Relaxed structures: Y2NAs

In Y2NAs, every Y atom was replaced by Ce, Pr or Lu. Each began in the structure of Y2NAs, and the atoms and the lattice relaxed within its symmetry.

Ce2NAs (P3m1), held on the lattice of Y2NAs, spin-polarized, relaxed in PBEsol (VASP):
{"group": "P3m1", "cell": {"a": 4.022, "c": 6.853}, "sites": [["As", "1b", "1/3", "2/3", 0.8518], ["Ce", "1a", 0, 0, 0.0628], ["Ce", "1b", "1/3", "2/3", 0.4579], ["N", "1a", 0, 0, 0.3875]]}
